Relaxed structures: Ta3WAl12

Biaxial strain was applied to Ta3WAl12 in the (001) plane. Positive strain is tensile. Indices refer to the conventional cell of the ordered crystal (Immm). On the tetragonal axes of the simpler crystal in which W and Ta aren't told apart, (001) is of the type {110}. The atoms and the rest of the lattice relaxed, so that the only stress is the imposed one.

Ta3WAl12 (Immm), +1% biaxial strain in the (001) plane, relaxed in r2SCAN (VASP):
{"group": "Immm", "cell": {"a": 5.46, "b": 8.52, "c": 10.783}, "sites": [["Al", "2b", 0, 0.5, 0.5], ["Al", "2d", 0, 0.5, 0], ["Al", "4i", 0, 0, 0.248], ["Al", "16o", 0.2498, 0.2494, 0.1249], ["Ta", "2c", 0, 0, 0.5], ["Ta", "4j", 0, 0.5, 0.2503], ["W", "2a", 0, 0, 0]]}

Ta3WAl12 (Immm), +1% biaxial strain in the (001) plane, relaxed in PBEsol (VASP):
{"group": "Immm", "cell": {"a": 5.456, "b": 8.525, "c": 10.775}, "sites": [["Al", "2b", 0, 0.5, 0.5], ["Al", "2d", 0, 0.5, 0], ["Al", "4i", 0, 0, 0.2479], ["Al", "16o", 0.2498, 0.2493, 0.1249], ["Ta", "2c", 0, 0, 0.5], ["Ta", "4j", 0, 0.5, 0.2501], ["W", "2a", 0, 0, 0]]}

Ta3WAl12 (Immm), +2% biaxial strain in the (001) plane, relaxed in r2SCAN (VASP):
{"group": "Immm", "cell": {"a": 5.514, "b": 8.604, "c": 10.752}, "sites": [["Al", "2b", 0, 0.5, 0.5], ["Al", "2d", 0, 0.5, 0], ["Al", "4i", 0, 0, 0.2479], ["Al", "16o", 0.2498, 0.2494, 0.1249], ["Ta", "2c", 0, 0, 0.5], ["Ta", "4j", 0, 0.5, 0.2504], ["W", "2a", 0, 0, 0]]}

Ta3WAl12 (Immm), +2% biaxial strain in the (001) plane, relaxed in PBEsol (VASP):
{"group": "Immm", "cell": {"a": 5.51, "b": 8.61, "c": 10.743}, "sites": [["Al", "2b", 0, 0.5, 0.5], ["Al", "2d", 0, 0.5, 0], ["Al", "4i", 0, 0, 0.2478], ["Al", "16o", 0.2498, 0.2493, 0.1249], ["Ta", "2c", 0, 0, 0.5], ["Ta", "4j", 0, 0.5, 0.2501], ["W", "2a", 0, 0, 0]]}

Ta3WAl12 (Immm), +3% biaxial strain in the (001) plane, relaxed in r2SCAN (VASP):
{"group": "Immm", "cell": {"a": 5.568, "b": 8.688, "c": 10.723}, "sites": [["Al", "2b", 0, 0.5, 0.5], ["Al", "2d", 0, 0.5, 0], ["Al", "4i", 0, 0, 0.2478], ["Al", "16o", 0.2499, 0.2494, 0.125], ["Ta", "2c", 0, 0, 0.5], ["Ta", "4j", 0, 0.5, 0.2504], ["W", "2a", 0, 0, 0]]}

Ta3WAl12 (Immm), +3% biaxial strain in the (001) plane, relaxed in PBEsol (VASP):
{"group": "Immm", "cell": {"a": 5.564, "b": 8.694, "c": 10.714}, "sites": [["Al", "2b", 0, 0.5, 0.5], ["Al", "2d", 0, 0.5, 0], ["Al", "4i", 0, 0, 0.2477], ["Al", "16o", 0.2498, 0.2493, 0.125], ["Ta", "2c", 0, 0, 0.5], ["Ta", "4j", 0, 0.5, 0.2501], ["W", "2a", 0, 0, 0]]}

Ta3WAl12 (Immm), +3% biaxial strain in the (001) plane, other dimensions held, relaxed in r2SCAN (VASP):
{"group": "Immm", "cell": {"a": 5.568, "b": 8.688, "c": 10.816}, "sites": [["Al", "2b", 0, 0.5, 0.5], ["Al", "2d", 0, 0.5, 0], ["Al", "4i", 0, 0, 0.2477], ["Al", "16o", 0.2499, 0.2494, 0.1249], ["Ta", "2c", 0, 0, 0.5], ["Ta", "4j", 0, 0.5, 0.2504], ["W", "2a", 0, 0, 0]]}

Ta3WAl12 (Immm), +3% biaxial strain in the (001) plane, other dimensions held, relaxed in PBEsol (VASP):
{"group": "Immm", "cell": {"a": 5.564, "b": 8.694, "c": 10.808}, "sites": [["Al", "2b", 0, 0.5, 0.5], ["Al", "2d", 0, 0.5, 0], ["Al", "4i", 0, 0, 0.2477], ["Al", "16o", 0.2498, 0.2493, 0.1249], ["Ta", "2c", 0, 0, 0.5], ["Ta", "4j", 0, 0.5, 0.2501], ["W", "2a", 0, 0, 0]]}
